Relaxed structures: Pd3Ge

In Pd3Ge, every Pd atom was replaced by Ni, Cu or Rh. Each began in the structure of Pd3Ge, and the atoms and the lattice relaxed within its symmetry.

Cu3Ge (Pm-3m), relaxed in PBE (GPAW):
{"group": "Pm-3m", "cell": {"a": 3.732}, "sites": [["Cu", "3d", 0, 0, 0.5], ["Ge", "1b", 0.5, 0.5, 0.5]]}

Rh3Ge (Pm-3m), held on the lattice of Pd3Ge, relaxed in PBE (GPAW):
{"group": "Pm-3m", "cell": {"a": 3.932}, "sites": [["Ge", "1b", 0.5, 0.5, 0.5], ["Rh", "3d", 0, 0, 0.5]]}
